Relaxed structures: CaCoNiSi2

One point defect at a time was put into CaCoNiSi2: Ni-on-Si antisite; Ca vacancy. The perfect cell has 25 atoms. Its lattice was held, and the atoms relaxed.

A neutral Ni-on-Si antisite in CaCoNiSi2 (I-4m2), 25-atom cell, relaxed in r2SCAN:
25
Lattice="1.9445 -5.8335 4.9226 -1.9445 5.8335 4.9226 -5.8335 -1.9445 4.9226" pbc="T T T"
Ni -0.009 -1.951 2.459
Co -1.933 -0.01 2.46
Ca -1.944 -1.944 4.93
Ca -1.962 1.959 4.898
Si -3.889 3.889 6.135
Si -3.884 -3.886 6.211
Si -0.005 -3.886 6.213
Si -3.884 -0.003 6.213
Si -0.005 -0.003 6.211
Ni -1.944 -3.897 7.366
Co -3.89 -1.946 7.374
Co 0.001 -1.943 7.374
Ni -5.833 0 7.38
Ni -1.945 0.008 7.366
Co -3.901 1.955 7.382
Si -1.939 -5.826 8.546
Si -1.95 1.937 8.546
Si -5.827 -1.948 8.558
Si -5.84 1.948 8.558
Ni -1.944 -1.944 8.809
Ca -3.871 -3.878 9.822
Ca -3.871 -0.014 9.82
Ca -0.018 -0.011 9.822
Ni -3.88 -1.938 12.304
Co -5.833 0 12.303

A neutral Ni-on-Si antisite in CaCoNiSi2 (I-4m2), 25-atom cell, relaxed in PBEsol:
25
Lattice="1.9352 -5.8056 4.8891 -1.9352 5.8056 4.8891 -5.8056 -1.9352 4.8891" pbc="T T T"
Ni -0.003 -1.943 2.447
Co -1.922 -0.005 2.446
Ca -1.935 -1.935 4.887
Ca -1.955 1.951 4.866
Si -3.87 3.87 6.107
Si -3.866 -3.869 6.153
Si -0.003 -3.867 6.154
Si -3.867 -0.003 6.154
Si -0.005 -0.001 6.153
Ni -1.933 -3.861 7.317
Co -3.857 -1.937 7.324
Co -0.014 -1.933 7.324
Ni -5.806 0 7.326
Ni -1.937 -0.009 7.317
Co -3.883 1.94 7.335
Si -1.931 -5.792 8.496
Si -5.794 -1.936 8.507
Si -5.817 1.936 8.507
Si -1.939 1.922 8.496
Ni -1.935 -1.935 8.762
Ca -3.85 -3.857 9.755
Ca -3.851 -0.015 9.755
Ca -0.02 -0.014 9.755
Ni -3.867 -1.928 12.225
Co -5.806 0 12.217

A neutral Ni-on-Si antisite in CaCoNiSi2 (I-4m2), 25-atom cell, relaxed in r2SCAN+rVV10:
25
Lattice="1.9381 -5.8144 4.9127 -1.9381 5.8144 4.9127 -5.8144 -1.9381 4.9127" pbc="T T T"
Ni -0.008 -1.945 2.455
Co -1.926 -0.01 2.455
Ca -1.938 -1.938 4.918
Ca -1.956 1.953 4.888
Si -3.876 3.876 6.121
Si -3.872 -3.874 6.193
Si -0.005 -3.873 6.195
Si -3.871 -0.003 6.195
Si -0.005 -0.003 6.193
Ni -1.937 -3.88 7.352
Co -3.874 -1.94 7.36
Co -0.002 -1.937 7.36
Ni -5.814 0 7.365
Ni -1.939 0.004 7.352
Co -3.889 1.948 7.368
Si -1.933 -5.806 8.534
Si -5.807 -1.942 8.545
Si -5.822 1.942 8.545
Si -1.944 1.929 8.534
Ni -1.938 -1.938 8.792
Ca -3.858 -3.865 9.802
Ca -3.858 -0.015 9.801
Ca -0.019 -0.012 9.802
Ni -3.868 -1.931 12.28
Co -5.814 0 12.278

A neutral Ca vacancy in CaCoNiSi2 (I-4m2), 25-atom cell, relaxed in r2SCAN:
{"group": "I-4", "cell": {"a": 8.696, "c": 9.845}, "sites": [["Ca", "8g", 0.0994, 0.3022, 0.5001], ["Co", "2c", 0, 0.5, 0.25], ["Co", "8g", 0.1007, 0.7998, 0.7477], ["Ni", "2d", 0, 0.5, 0.75], ["Ni", "8g", 0.1004, 0.7994, 0.2527], ["Si", "4e", 0, 0, 0.3716], ["Si", "8g", 0.0978, 0.2947, 0.8705], ["Si", "8g", 0.0979, 0.2948, 0.129]]}

A neutral Ca vacancy in CaCoNiSi2 (I-4m2), 25-atom cell, relaxed in PBEsol:
{"group": "I-4", "cell": {"a": 8.654, "c": 9.778}, "sites": [["Ca", "8g", 0.099, 0.3021, 0.5001], ["Co", "2c", 0, 0.5, 0.25], ["Co", "8g", 0.1009, 0.7997, 0.7475], ["Ni", "2d", 0, 0.5, 0.75], ["Ni", "8g", 0.1005, 0.7993, 0.2529], ["Si", "4e", 0, 0, 0.3723], ["Si", "8g", 0.0976, 0.2946, 0.8714], ["Si", "8g", 0.0977, 0.2946, 0.1281]]}

A neutral Ca vacancy in CaCoNiSi2 (I-4m2), 25-atom cell, relaxed in r2SCAN+rVV10:
{"group": "I-4", "cell": {"a": 8.668, "c": 9.825}, "sites": [["Ca", "8g", 0.0991, 0.3022, 0.5001], ["Co", "2c", 0, 0.5, 0.25], ["Co", "8g", 0.1008, 0.7997, 0.7476], ["Ni", "2d", 0, 0.5, 0.75], ["Ni", "8g", 0.1004, 0.7993, 0.2528], ["Si", "4e", 0, 0, 0.3721], ["Si", "8g", 0.0977, 0.2944, 0.8711], ["Si", "8g", 0.0977, 0.2945, 0.1284]]}
